Relaxed structures: BaBiO2Br

In BaBiO2Br, every O atom was replaced by S or Se. Each began in the structure of BaBiO2Br, and the atoms and the lattice relaxed within its symmetry.

BaBiO2Br (I4mm), relaxed in PBEsol (Quantum ESPRESSO):
{"group": "I4mm", "cell": {"a": 4.058, "c": 13.445}, "sites": [["Ba", "2a", 0, 0, 0.1428], ["Bi", "2a", 0, 0, 0.8318], ["Br", "2a", 0, 0, 0.5047], ["O", "4b", 0, 0.5, 0.2603]]}
